Crystal record: BaTb2Co2O7 (C2/m)

The starting structure is that of BaTb2Mn2O7 (C2/m), with Mn replaced by Co.

Method
VASP relaxed the atoms and the lattice in PBE+U, with PBE PAW potentials (O, Co, Ba_sv_GW, Tb_3), a 520 eV cutoff, Gaussian smearing of 0.05 eV, U = 3.32 eV on Co d and 4×4×4 k-points along the computed cell's own vectors. r2SCAN was run once at that geometry, with no U, from the same starting spins. The spins are collinear and spin–orbit coupling is left out, so no moment has an orbital part. An atom's moment is the part within a sphere round it, so the atoms' moments needn't add up to the cell's. In a test, such moments on V to Ni lay typically 0.2 to 0.4 μB from measured ordered moments. In a test, a search of spin orders like the one below ended with antiparallel spins for three in four known antiferromagnets, and with parallel ones for seven in eight ferromagnets.

Computing times, on virtual CPUs of a shared Intel Xeon server
Method | k-points | Work | Runs | Total CPU time
PBE+U (VASP) | 4×4×4 | 1 cell of 24 atoms, relaxed | 17 | 53 h
r2SCAN (VASP) | 4×4×4 | 1 cell of 24 atoms, fixed geometry | 1 | 14 h
A total includes any relaxation, mostly from another method's geometry, and further runs for band edges, spin states, other properties or references, whose cells and meshes can differ.

The 4f electrons of Tb are frozen in the core, as in Tb³⁺, so no computed moment includes theirs. By Hund's rules the free ion has 9 μB, from spin and orbit together, and a crystal's field can lower that. In a metal, r2SCAN tends to overstate moments. The PBE+U formation energy is against the pure elements, each relaxed by the same method but with no U on Co. It includes the fitted corrections of Wang et al. (2021) that the Materials Project uses: −0.687 eV for each O and −1.638 eV for each Co. In a test on known compounds, such values lay typically 0.05 eV per atom from measured enthalpies, and over 0.18 in one case of ten. It doesn't show whether the crystal is stable against other compounds.

Structure
The crystal is monoclinic, C2/m (No. 12), with a = 5.552 Å, b = 19.797 Å, c = 5.434 Å, β = 90.0°. These and the sites are of the conventional cell, and the computed one has 24 atoms.

Element | Site | Position | Spin moment in PBE+U, without the 4f electrons of Tb (μB) | Spin moment in r2SCAN, without the 4f electrons of Tb (μB)
O | 4h | 0, 0.1181, 1/2 | −0.03 | 0.02
O | 4h | 0, 0.3980, 1/2 | −0.05 | −0.01
O | 8j | 0.1862, 0.2912, 0.2640 | −0.01 | 0.02
O | 4g | 0, 0.1222, 0 | −0.04 | 0.02
O | 4i | 0.2260, 0, 0.7560 | −0.07 | −0.03
O | 4g | 0, 0.3942, 0 | −0.05 | −0.01
Co | 8j | 0.2536, 0.3965, 0.2483 | 2.12 | 1.97
Ba | 4i | 0.2554, 0, 0.2515 | 0.00 | 0.00
Tb | 8j | 0.2758, 0.1823, 0.2595 | 0.01 | 0.01

Results
Net spin moment of the 24-atom cell, without the 4f electrons of Tb: PBE+U gives 8.00 μB, r2SCAN gives 8.00 μB
Formation energy: PBE+U gives −2.707 eV/atom
Volume: PBE+U gives 12.44 Å³ per atom

In PBE+U the state given has parallel spins, and no gap or one of under 0.1 eV. Its spins started with sizes of 4 μB on Co. The crystal was first relaxed from a start with parallel spins, and two other patterns of signs were then tried at that geometry. The first state is the one given. The nearest other had antiparallel spins that cancel, and lay 11 meV per atom of Co above it. An order that wasn't tried may lie lower. The same was done from low starting moments on Co, which ended 41 meV per atom higher, with no moment on Co. The relaxation kept the symmetry of the atoms and their starting spins. Any distortions of under 0.02 Å were then averaged out.